Relaxed structures: SnZrSe2Te2

Biaxial strain was applied to SnZrSe2Te2 in the (100) plane. Positive strain is tensile. Indices refer to the conventional cell of the ordered crystal (Cm). The atoms and the rest of the lattice relaxed, so that the only stress is the imposed one.

SnZrSe2Te2 (Cm), -1.2% biaxial strain in the (100) plane, relaxed in r2SCAN+D3(BJ) (VASP):
{"group": "Cm", "cell": {"a": 14.905, "b": 3.809, "c": 6.924, "beta": 117.32}, "sites": [["Se", "2a", 0.3736, 0.5, 0.1984], ["Se", "2a", 0.3821, 0, 0.7232], ["Sn", "2a", 0.0083, 0, 0.9997], ["Te", "2a", 0.1286, 0, 0.7726], ["Te", "2a", 0.1335, 0.5, 0.332], ["Zr", "2a", 0.474, 0, 0.4741]]}

SnZrSe2Te2 (Cm), -1.2% biaxial strain in the (100) plane, relaxed in rev-vdW-DF2 (VASP):
{"group": "Cm", "cell": {"a": 14.808, "b": 3.808, "c": 6.951, "beta": 117.37}, "sites": [["Se", "2a", 0.3698, 0.5, 0.1958], ["Se", "2a", 0.3798, 0, 0.7178], ["Sn", "2a", 0.0096, 0, 0.001], ["Te", "2a", 0.1305, 0, 0.768], ["Te", "2a", 0.1383, 0.5, 0.3466], ["Zr", "2a", 0.472, 0, 0.4708]]}

SnZrSe2Te2 (Cm), -2.4% biaxial strain in the (100) plane, relaxed in r2SCAN+D3(BJ) (VASP):
{"group": "Cm", "cell": {"a": 14.944, "b": 3.762, "c": 6.84, "beta": 116.79}, "sites": [["Se", "2a", 0.1188, 0.5, 0.278], ["Se", "2a", 0.1271, 0, 0.8022], ["Sn", "2a", 0.4931, 0.5, 0.0004], ["Te", "2a", 0.3655, 0, 0.6686], ["Te", "2a", 0.3709, 0.5, 0.2257], ["Zr", "2a", 0.0245, 0.5, 0.5252]]}

SnZrSe2Te2 (Cm), -2.4% biaxial strain in the (100) plane, relaxed in rev-vdW-DF2 (VASP):
{"group": "Cm", "cell": {"a": 14.845, "b": 3.762, "c": 6.866, "beta": 116.77}, "sites": [["Se", "2a", 0.3693, 0.5, 0.196], ["Se", "2a", 0.3788, 0, 0.7165], ["Sn", "2a", 0.0079, 0, 0.0006], ["Te", "2a", 0.131, 0, 0.7702], ["Te", "2a", 0.1394, 0.5, 0.3451], ["Zr", "2a", 0.4737, 0, 0.4718]]}

SnZrSe2Te2 (Cm), -3.6% biaxial strain in the (100) plane, relaxed in r2SCAN+D3(BJ) (VASP):
{"group": "Cm", "cell": {"a": 14.975, "b": 3.716, "c": 6.756, "beta": 116.28}, "sites": [["Se", "2a", 0.3722, 0.5, 0.1978], ["Se", "2a", 0.3801, 0, 0.7204], ["Sn", "2a", 0.0054, 0, 0.9992], ["Te", "2a", 0.1297, 0, 0.7763], ["Te", "2a", 0.1356, 0.5, 0.3307], ["Zr", "2a", 0.477, 0, 0.4756]]}

SnZrSe2Te2 (Cm), -3.6% biaxial strain in the (100) plane, relaxed in rev-vdW-DF2 (VASP):
{"group": "Cm", "cell": {"a": 14.875, "b": 3.716, "c": 6.782, "beta": 116.2}, "sites": [["Se", "2a", 0.3686, 0.5, 0.1965], ["Se", "2a", 0.3776, 0, 0.7147], ["Sn", "2a", 0.006, 0, 0], ["Te", "2a", 0.1317, 0, 0.7728], ["Te", "2a", 0.1406, 0.5, 0.3434], ["Zr", "2a", 0.4755, 0, 0.4726]]}

SnZrSe2Te2 (Cm), -3.6% biaxial strain in the (100) plane, other dimensions held, relaxed in r2SCAN+D3(BJ) (VASP):
{"group": "Cm", "cell": {"a": 14.748, "b": 3.716, "c": 6.756, "beta": 117.07}, "sites": [["Se", "2a", 0.3698, 0.5, 0.1942], ["Se", "2a", 0.3777, 0, 0.7168], ["Sn", "2a", 0.0055, 0, 0.9994], ["Te", "2a", 0.1322, 0, 0.7803], ["Te", "2a", 0.1381, 0.5, 0.3341], ["Zr", "2a", 0.4767, 0, 0.4752]]}

SnZrSe2Te2 (Cm), -3.6% biaxial strain in the (100) plane, other dimensions held, relaxed in rev-vdW-DF2 (VASP):
{"group": "Cm", "cell": {"a": 14.645, "b": 3.716, "c": 6.782, "beta": 117.14}, "sites": [["Se", "2a", 0.3658, 0.5, 0.1927], ["Se", "2a", 0.375, 0, 0.7105], ["Sn", "2a", 0.0062, 0, 0.0002], ["Te", "2a", 0.1344, 0, 0.7777], ["Te", "2a", 0.1433, 0.5, 0.3466], ["Zr", "2a", 0.4754, 0, 0.4723]]}
